Ta3V3Si2 (R32)

Ta3V3Si2 was built from V3Si (Pm-3n) by replacing 50% of the V by Ta in an ordered pattern.

r2SCAN: meta-GGA DFT (our DFT code), gave the structure
HSE06: hybrid DFT (our DFT code), relaxed for itself
PBEsol: plane-wave DFT (our DFT code), relaxed for itself
PET-OMat-S: machine-learned potential, relaxed for itself

Computing times, on virtual CPUs of a shared Intel Xeon server
Method | k-points | One run
r2SCAN (our DFT code) | 9×9×9 | 2.3 min on 2 CPUs
PBEsol (our DFT code) | 9×9×9 | 3.2 min on 1 CPU
MS1 (VASP) | 9×9×9 | not given
r2SCAN+SOC (our DFT code) | 9×9×9 | 3 min on 6 CPUs
HSE06 (our DFT code) | 7×7×7 | 4 min on 8 CPUs
HSE12s (our DFT code) | 7×7×7 | 3.2 min on 8 CPUs
PET-OMat-S | n/a | under 1 s on 1 CPU
PBEsol+DMFT (w2dynamics) | 8×8×8 | not given
One run is the wall time to compute the 8-atom cell from scratch, at fixed geometry with those k-points, plus any analysis of its bands, orbitals and charges, which differs between methods. DMFT's k-points and times are for primitive cells, which can have fewer atoms, and one run covers its bands and all the iterations of its loop.

HSE06 tends to make a metal's bands too wide and its moments too large, so a GGA is often nearer to measurement. The density of states is a broadened average over interpolated bands, and can be 20% or more from the value at the Fermi level itself.

data_Ta3V3Si2
_symmetry_space_group_name_H-M 'R32'
_symmetry_Int_Tables_number 155
_cell_length_a 6.935
_cell_length_b 6.935
_cell_length_c 8.498
_cell_angle_alpha 90
_cell_angle_beta 90
_cell_angle_gamma 120
loop_
_atom_site_label
_atom_site_fract_x
_atom_site_fract_y
_atom_site_fract_z
Si1 0 0 0.2532
Ta1 0 0.7485 0
V1 0 0.2521 0.5

At 0 K, PBEsol finds no imaginary vibration at the zone centre, though HSE06 finds it unstable, with imaginary vibration at the zone centre (down to 313i cm⁻¹). Its r2SCAN energy of mixing from V3Si and Ta3Si in the Pm-3n structure is +34 meV/atom.

Formation energy (eV/atom): r2SCAN gives −0.369, HSE06 gives −0.402, PBEsol gives −0.379, PET-OMat-S gives −0.329
Volume per atom (Å³): r2SCAN gives 14.75, HSE06 gives 14.78, PBEsol gives 14.50, PET-OMat-S gives 14.96
Bulk modulus (GPa): r2SCAN gives 202, PBEsol gives 205, PET-OMat-S gives 178
Density of states within 0.4 eV of E_F (states/eV per atom): r2SCAN gives 1.07, HSE06 gives 0.91, PBEsol gives 1.14
Shear modulus (GPa): r2SCAN gives 68, PBEsol gives 74, PET-OMat-S gives 83
Debye temperature from elasticity (K): r2SCAN gives 346, PBEsol gives 360, PET-OMat-S gives 381

It has no band gap in r2SCAN, and the states at the Fermi level are mainly V d and Ta d. It has none in HSE06 or HSE12s either. Dynamical mean-field theory (PBEsol+DMFT in w2dynamics; U = 4.9 eV and J = 0.64 eV on V d) describes the paramagnet at 600 K. Such results depend on U and J. The paramagnet is a Fermi liquid. It has a mass enhancement of 1.2 and no large unscreened d moment.